Crystal record: CaCeO3 (P3m1)

The starting structure is that of Pr2O3 (P-3m1), with Pr replaced by equal parts of Ca and Ce in one ordered arrangement.

We optimised the atoms and lattice with plane-wave PBEsol in VASP, keeping the symmetry. We then ran the hybrid HSE06 (VASP) and rSCAN (GPAW) on the result. For comparison we relaxed it with the machine-learned potential MACE-MPA-0+D3(BJ).

Computing times, on virtual CPUs of a shared server
Method | k-points | One run
PBEsol (VASP) | 7×7×4 | not given
rSCAN (GPAW) | 7×7×4 | 4.4 min on 2 CPUs
HSE06 (VASP) | 4×4×2 | not given
MACE-MPA-0+D3(BJ) | n/a | under 1 s on 1 CPU
One run is the wall time to compute the 5-atom cell from scratch, at fixed geometry with those k-points, plus any analysis of its bands, orbitals and charges, which differs between methods.

The crystal is trigonal (P3m1). Its primitive cell in JSON:
{"lattice_angstrom": [[3.7532, 0.0, 0.0], [-1.8766, 3.2504, 0.0], [0.0, 0.0, 5.6775]], "species": ["O", "O", "O", "Ca", "Ce"], "fractional": [[0.0, 0.0, 0.3379], [0.6667, 0.3333, 0.6301], [0.3333, 0.6667, 0.0415], [0.0, 0.0, 0.7459], [0.6667, 0.3333, 0.2446]]}

Ca has 7 O at 2.26 to 2.74 Å; Ce has 7 O at 2.19 to 2.45 Å.

Property | Method and value
Band gap (eV) | PBEsol gives 2.04, HSE06 gives 3.73, rSCAN gives 2.28
Formation energy (eV/atom) | PBEsol gives −3.257, MACE-MPA-0+D3(BJ) gives −3.409
Volume per atom (Å³) | PBEsol gives 13.85, MACE-MPA-0+D3(BJ) gives 14.09
Mean static permittivity | PBEsol gives 22.8
Bulk modulus (GPa) | MACE-MPA-0+D3(BJ) gives 107
Harmonic-mean hole mass (m_e) | PBEsol gives 2.87

In PBEsol the valence edge is mainly O p; the conduction edge is mainly Ce f.

At 0 K, PBEsol finds no imaginary vibration at the zone centre.